Trigonal TiZrGeSe6 from first principles

TiZrGeSe6 was built from HfZrSnSe6 (R3; itself made from HfSe2 by substitution) by replacing Hf by Ti, then replacing Sn by Ge.

How was it computed?
We optimised the atoms and lattice with plane-wave r2SCAN+rVV10 in our DFT code, keeping the symmetry. We then ran LDA (GPAW) on the result. For comparison we relaxed it with rVV10 (our DFT code).

Computing times, on virtual CPUs of a shared AMD EPYC server
Method | k-points | One run
r2SCAN+rVV10 (our DFT code) | 6×6×6 | 1.7 min on 1 CPU
r2SCAN+rVV10 (VASP) | 6×6×6 | not given
rVV10 (our DFT code) | 6×6×6 | 68 s on 1 CPU
LDA (GPAW) | 6×6×6 | not given
r2SCAN (VASP) | 6×6×6 | not given
r2SCAN+SOC (VASP) | 6×6×6 | not given
HSE06 (our DFT code) | 6×6×6 | 2 min on 8 CPUs
One run is the wall time to compute the 9-atom cell from scratch, at fixed geometry with those k-points, plus any analysis of its bands, orbitals and charges, which differs between methods.

The density of states is a broadened average over interpolated bands, and can be 20% or more from the value at the Fermi level itself.

What does the calculation predict?
Method | Formation energy (eV/atom) | Volume per atom (Å³) | Density of states at E_F (states/eV per atom)
r2SCAN+rVV10 | −0.950 | 23.91 | 0.25
rVV10 | −0.771 | 24.38 | 0.56
LDA | n/a | n/a | 0.42

It has no band gap in r2SCAN+rVV10, and the states at the Fermi level are mainly Se p.

Where are the atoms?
{"space_group": "R3 (No. 146, hexagonal axes)", "abc_angstrom": [6.371, 6.371, 18.364], "angles": [90, 90, 120], "sites": [["Se", "9b", 0, 0.3472, 0.2509], ["Se", "9b", 0.3306, 0.3164, 0.0824], ["Zr", "3a", 0, 0, 0.3338], ["Ge", "3a", 0, 0, 0.6674], ["Ti", "3a", 0, 0, 0.9988]]}